Relaxed structures: YCu6Ge2

In YCu6Ge2, one Ge atom in 8 was replaced by Ga or Pb. All runs used one cell of 36 atoms, in which the atoms and the lattice relaxed.

YCu6Ge2 (P4/mmm), relaxed in r2SCAN:
{"group": "P4/mmm", "cell": {"a": 4.028, "c": 8.006}, "sites": [["Cu", "1b", 0, 0, 0.5], ["Cu", "1d", 0.5, 0.5, 0.5], ["Cu", "4i", 0, 0.5, 0.3175], ["Ge", "2h", 0.5, 0.5, 0.1544], ["Y", "1a", 0, 0, 0]]}

YCu6Ge2 (P4/mmm), relaxed in PBEsol:
{"group": "P4/mmm", "cell": {"a": 3.991, "c": 8.007}, "sites": [["Cu", "1b", 0, 0, 0.5], ["Cu", "1d", 0.5, 0.5, 0.5], ["Cu", "4i", 0, 0.5, 0.3162], ["Ge", "2h", 0.5, 0.5, 0.1533], ["Y", "1a", 0, 0, 0]]}

YCu6Ge2 (P4/mmm), relaxed in HSE06:
{"group": "P4/mmm", "cell": {"a": 4.066, "c": 8.069}, "sites": [["Cu", "1b", 0, 0, 0.5], ["Cu", "1d", 0.5, 0.5, 0.5], ["Cu", "4i", 0, 0.5, 0.3141], ["Ge", "2h", 0.5, 0.5, 0.1527], ["Y", "1a", 0, 0, 0]]}

Ga substituting for Ge in YCu6Ge2 (P4/mmm), 1 in 8, relaxed in r2SCAN:
{"group": "I4mm", "cell": {"a": 8.073, "c": 15.95}, "sites": [["Cu", "2a", 0, 0, 0.4974], ["Cu", "2a", 0, 0, 0], ["Cu", "4b", 0, 0.5, 0.0012], ["Cu", "8c", 0.25, 0.25, 0.4999], ["Cu", "8d", 0, 0.2482, 0.0912], ["Cu", "8d", 0, 0.2484, 0.5908], ["Cu", "8d", 0, 0.2508, 0.9091], ["Cu", "8d", 0, 0.2519, 0.409], ["Ga", "2a", 0, 0, 0.3292], ["Ge", "2a", 0, 0, 0.1755], ["Ge", "2a", 0, 0, 0.673], ["Ge", "2a", 0, 0, 0.8284], ["Ge", "4b", 0, 0.5, 0.1715], ["Ge", "4b", 0, 0.5, 0.3267], ["Y", "8c", 0.2493, 0.2493, 0.7494]]}

Ga substituting for Ge in YCu6Ge2 (P4/mmm), 1 in 8, relaxed in PBEsol:
{"group": "I4mm", "cell": {"a": 8.004, "c": 15.938}, "sites": [["Cu", "2a", 0, 0, 0.4974], ["Cu", "2a", 0, 0, 0.9998], ["Cu", "4b", 0, 0.5, 0.0013], ["Cu", "8c", 0.2499, 0.2499, 0], ["Cu", "8d", 0, 0.248, 0.0919], ["Cu", "8d", 0, 0.2482, 0.5914], ["Cu", "8d", 0, 0.251, 0.9084], ["Cu", "8d", 0, 0.2521, 0.4085], ["Ga", "2a", 0, 0, 0.3286], ["Ge", "2a", 0, 0, 0.176], ["Ge", "2a", 0, 0, 0.6737], ["Ge", "2a", 0, 0, 0.8279], ["Ge", "4b", 0, 0.5, 0.1719], ["Ge", "4b", 0, 0.5, 0.326], ["Y", "8c", 0.2491, 0.2491, 0.7494]]}

Ga substituting for Ge in YCu6Ge2 (P4/mmm), 1 in 8, relaxed in HSE06:
{"group": "I4mm", "cell": {"a": 8.151, "c": 16.088}, "sites": [["Cu", "2a", 0, 0, 0.4971], ["Cu", "2a", 0, 0, 0.9998], ["Cu", "4b", 0, 0.5, 0.0015], ["Cu", "8c", 0.2499, 0.2499, 0.9999], ["Cu", "8d", 0, 0.2479, 0.0929], ["Cu", "8d", 0, 0.2482, 0.5925], ["Cu", "8d", 0, 0.2509, 0.9072], ["Cu", "8d", 0, 0.2528, 0.4077], ["Ga", "2a", 0, 0, 0.3289], ["Ge", "2a", 0, 0, 0.1766], ["Ge", "2a", 0, 0, 0.6737], ["Ge", "2a", 0, 0, 0.8277], ["Ge", "4b", 0, 0.5, 0.1721], ["Ge", "4b", 0, 0.5, 0.3256], ["Y", "8c", 0.2488, 0.2488, 0.7492]]}

Pb substituting for Ge in YCu6Ge2 (P4/mmm), 1 in 8, relaxed in r2SCAN:
{"group": "I4mm", "cell": {"a": 8.11, "c": 16.196}, "sites": [["Cu", "2a", 0, 0, 0.5006], ["Cu", "2a", 0, 0, 0.9986], ["Cu", "4b", 0, 0.5, 0.0037], ["Cu", "8c", 0.2484, 0.2484, 0.0009], ["Cu", "8d", 0, 0.249, 0.5908], ["Cu", "8d", 0, 0.2523, 0.9085], ["Cu", "8d", 0, 0.2528, 0.09], ["Cu", "8d", 0, 0.2637, 0.4153], ["Ge", "2a", 0, 0, 0.1627], ["Ge", "2a", 0, 0, 0.6725], ["Ge", "2a", 0, 0, 0.8289], ["Ge", "4b", 0, 0.5, 0.1723], ["Ge", "4b", 0, 0.5, 0.3253], ["Pb", "2a", 0, 0, 0.3266], ["Y", "8c", 0.2448, 0.2448, 0.7464]]}

Pb substituting for Ge in YCu6Ge2 (P4/mmm), 1 in 8, relaxed in PBEsol:
{"group": "I4mm", "cell": {"a": 8.04, "c": 16.181}, "sites": [["Cu", "2a", 0, 0, 0.5002], ["Cu", "2a", 0, 0, 0.9988], ["Cu", "4b", 0, 0.5, 0.0037], ["Cu", "8c", 0.2482, 0.2482, 0.0009], ["Cu", "8d", 0, 0.2488, 0.5914], ["Cu", "8d", 0, 0.2521, 0.9079], ["Cu", "8d", 0, 0.2528, 0.0907], ["Cu", "8d", 0, 0.2635, 0.4146], ["Ge", "2a", 0, 0, 0.1634], ["Ge", "2a", 0, 0, 0.6732], ["Ge", "2a", 0, 0, 0.8282], ["Ge", "4b", 0, 0.5, 0.1727], ["Ge", "4b", 0, 0.5, 0.3247], ["Pb", "2a", 0, 0, 0.3259], ["Y", "8c", 0.2448, 0.2448, 0.7465]]}

Pb substituting for Ge in YCu6Ge2 (P4/mmm), 1 in 8, relaxed in HSE06:
{"group": "I4mm", "cell": {"a": 8.19, "c": 16.309}, "sites": [["Cu", "2a", 0, 0, 0.5006], ["Cu", "2a", 0, 0, 0.9986], ["Cu", "4b", 0, 0.5, 0.0038], ["Cu", "8c", 0.2481, 0.2481, 0.0008], ["Cu", "8d", 0, 0.2491, 0.5925], ["Cu", "8d", 0, 0.2522, 0.9064], ["Cu", "8d", 0, 0.2527, 0.0918], ["Cu", "8d", 0, 0.2639, 0.4135], ["Ge", "2a", 0, 0, 0.1641], ["Ge", "2a", 0, 0, 0.6734], ["Ge", "2a", 0, 0, 0.8279], ["Ge", "4b", 0, 0.5, 0.173], ["Ge", "4b", 0, 0.5, 0.3241], ["Pb", "2a", 0, 0, 0.3262], ["Y", "8c", 0.2447, 0.2447, 0.7468]]}
